Computed properties of MgB2I8 (P-3m1)

This crystal was derived from MgB2Br8 (P-3m1; itself made from MgAl2H8 by substitution) by replacing Br by I.

How was it computed?
The geometry is from PBE+D3(BJ) (ABINIT, 21 Ha cutoff) under symmetry constraints. Single-point runs followed with the hybrid PBE0@PBE (GPAW).

Computing times, on virtual CPUs of a shared server
Method | k-points | One run
PBE+D3(BJ) (ABINIT) | 5×5×3 | not given
r2SCAN (GPAW) | 5×5×3 | 6.2 min on 2 CPUs
PBE0@PBE (GPAW) | 3×3×2 | 1.7 min on 4 CPUs
One run is the wall time to compute the 11-atom cell from scratch, at fixed geometry with those k-points, plus any analysis of its bands, orbitals and charges, which differs between methods.

A machine-learned potential finds that this structure, once disturbed, distorts and gains at least 125 meV per atom. Spin-orbit coupling is left out of the properties listed below, though the crystal holds I. The formation energy's elemental references include the I2 molecule.

What does the calculation predict?
Band gap (eV): PBE+D3(BJ) gives 0.81, PBE0@PBE gives 2.35
Formation energy (eV/atom): PBE+D3(BJ) gives −0.398
Volume per atom (Å³): PBE+D3(BJ) gives 39.20
Harmonic-mean electron mass (m_e): PBE+D3(BJ) gives 0.401

In PBE+D3(BJ) the gap is indirect; the valence edge is mainly I p; the conduction edge is mainly I p and B s. Local-orbital PBEsol+D3 in the program SIESTA disagrees on the formation energy, giving −0.550 eV/atom.

What is known of its stability?
At 0 K, the machine-learned potential PET-OMat-S+D3(BJ) finds it unstable, with imaginary vibration at the zone centre (down to 39i cm⁻¹).

Where are the atoms?
data_MgB2I8
_symmetry_space_group_name_H-M 'P-3m1'
_symmetry_Int_Tables_number 164
_cell_length_a 7.561
_cell_length_b 7.561
_cell_length_c 8.709
_cell_angle_alpha 90
_cell_angle_beta 90
_cell_angle_gamma 120
loop_
_atom_site_label
_atom_site_fract_x
_atom_site_fract_y
_atom_site_fract_z
B1 0.6667 0.3333 0.3018
Mg1 0 0 0
I1 0.3302 0.1651 0.2328
I2 0.3333 0.6667 0.4462